Crystal record: PdAuSb (P4/nmm)

This crystal was built from LiAuSb (F-43m) by rearranging the Li and Au atoms into a pattern of space group P4/nmm, then replacing Li by Pd.

How was it computed?
VASP relaxed the cell in LDA, with PBE PAW potentials (Pd, Sb, Au), a 520 eV cutoff, Gaussian smearing of 0.1 eV. A copy was also relaxed with the machine-learned potential MACE-MPA-0, r2SCAN+rVV10 (our DFT code) and PBEsol (our DFT code).

Computing times, on virtual CPUs of a shared Intel Xeon (Granite Rapids) server
Method | k-points | One run
LDA (VASP) | 9×9×7 | not given
PBEsol (our DFT code) | 9×9×7 | 24 s on 1 CPU
r2SCAN+rVV10 (our DFT code) | 9×9×7 | 83 s on 1 CPU
MACE-MPA-0 | n/a | under 1 s on 1 CPU
One run is the wall time to compute the 6-atom cell from scratch, at fixed geometry with those k-points, plus any analysis of its bands, orbitals and charges, which differs between methods.

A machine-learned potential finds that this structure, once disturbed, distorts and gains at least 98 meV per atom. The density of states is a broadened average over interpolated bands, and can be 20% or more from the value at the Fermi level itself.

Where are the atoms?
The crystal is tetragonal (P4/nmm). Its primitive cell in extended XYZ format, in Å:
6
Lattice="2.2657 -3.2042 -2.2657 2.2657 3.2042 -2.2657 4.1565 0 4.1565" pbc="T T T"
Pd 0 0 0
Pd 2.266 0 -2.266
Au 4.344 0 -0.187
Au 2.078 0 2.078
Sb 2.086 -1.602 -0.179
Sb 4.336 1.602 2.07

What does the calculation predict?
Property | Method and value
Formation energy (eV/atom) | LDA gives −0.092, MACE-MPA-0 gives −0.163, PBEsol gives −0.098
Volume per atom (Å³) | LDA gives 20.12, MACE-MPA-0 gives 21.73, r2SCAN+rVV10 gives 20.73, PBEsol gives 20.56
Density of states at E_F (states/eV per atom) | LDA gives 0.48, r2SCAN+rVV10 gives 0.46, PBEsol gives 0.49

It has no band gap in LDA.

What is known of its stability?
At 0 K, MACE-MPA-0 finds it unstable, with imaginary vibration at the zone centre (down to 29i cm⁻¹).